Relaxed structures: Sc4S3Se3

One point defect at a time was put into a sheet of Sc4S3Se3: Se-on-S antisite (6-fold site); S vacancy (3-fold site). The perfect cell has 20 atoms. Its lattice was held, and the atoms relaxed.

A neutral Se-on-S antisite (6-fold site) in a sheet of Sc4S3Se3, 20-atom cell, relaxed in PBE (VASP):
20
Lattice="0 7.6148 0 -6.5905 -3.8074 0 0 0 19.4212" pbc="T T F"
Se -5.495 -1.896 6.529
Se -5.495 1.896 6.529
S -2.183 3.807 6.732
S -2.192 0 6.781
Sc -4.396 0 7.941
Sc -1.101 1.924 7.936
Sc -4.371 3.807 7.896
Sc -1.101 5.691 7.936
Se -3.295 -1.904 9.711
Se 0 0 9.711
Se -3.295 1.904 9.711
S 0 3.807 9.711
Sc -5.489 -1.883 11.485
Sc -2.22 0 11.526
Sc -5.489 1.883 11.485
Sc -2.194 3.807 11.48
S -4.398 3.807 12.64
S -4.408 0 12.689
Se -1.096 1.911 12.892
Se -1.096 5.704 12.892

A neutral S vacancy (3-fold site) in a sheet of Sc4S3Se3, 20-atom cell, spin-polarized, relaxed in PBE (VASP):
19
Lattice="0 7.6148 0 -6.5905 -3.8074 0 0 0 19.4212" pbc="T T F"
Se -5.503 -1.909 6.574
Se -5.503 1.909 6.574
S -2.178 0 6.831
S -2.182 3.807 6.806
Sc -4.4 0 7.948
Sc -1.104 1.92 8.012
Sc -4.387 3.807 7.984
Sc -1.104 5.695 8.012
S -6.579 3.807 9.688
Se -3.304 -1.882 9.766
S -6.574 0 9.774
Se -3.304 1.882 9.766
Sc -5.579 -2.017 11.307
Sc -2.031 0 11.349
Sc -5.579 2.017 11.307
Sc -2.192 3.807 11.485
S -4.438 3.807 12.625
Se -1.071 1.887 12.891
Se -1.071 5.727 12.891
